Relaxed structures: Au5CuSn6

The amount of Pd in Au5CuSn6 was varied, by putting it in place of one Au atom (site 2 of 3) in cells of 36 and 12 atoms. In each cell the atoms and the lattice relaxed.

Pd substituting for Au (site 2 of 3) in Au5CuSn6 (P-3m1), 6.67% Pd, relaxed in PBE (Quantum ESPRESSO):
{"group": "P31m", "cell": {"a": 7.533, "c": 16.675}, "sites": [["Au", "1a", 0, 0, 0.1576], ["Au", "1a", 0, 0, 0.4996], ["Au", "1a", 0, 0, 0.6707], ["Au", "1a", 0, 0, 0.8429], ["Au", "2b", "1/3", "2/3", 0.1586], ["Au", "2b", "1/3", "2/3", 0.3285], ["Au", "2b", "1/3", "2/3", 0.4983], ["Au", "2b", "1/3", "2/3", 0.6708], ["Au", "2b", "1/3", "2/3", 0.8431], ["Cu", "1a", 0, 0, 0.0004], ["Cu", "2b", "1/3", "2/3", 0.0007], ["Pd", "1a", 0, 0, 0.329], ["Sn", "3c", 0, 0.3249, 0.2466], ["Sn", "3c", 0, 0.3332, 0.9284], ["Sn", "3c", 0, 0.3346, 0.5846], ["Sn", "3c", 0, 0.6657, 0.073], ["Sn", "3c", 0, 0.6668, 0.7562], ["Sn", "3c", 0, 0.6747, 0.4112]]}

Pd substituting for Au (site 2 of 3) in Au5CuSn6 (P-3m1), 20% Pd, relaxed in PBE (Quantum ESPRESSO):
12
Lattice="4.3124 0 0 -2.1562 3.7346 0 0 0 16.6902" pbc="T T T"
Cu 0 0 0.029
Sn 2.156 1.245 1.239
Au 0 0 2.68
Sn 0 2.49 4.193
Pd 0 0 5.486
Sn 2.156 1.245 6.775
Au 0 0 8.281
Sn 0 2.49 9.729
Au 0 0 11.178
Sn 2.156 1.245 12.62
Au 0 0 14.075
Sn 0 2.49 15.513
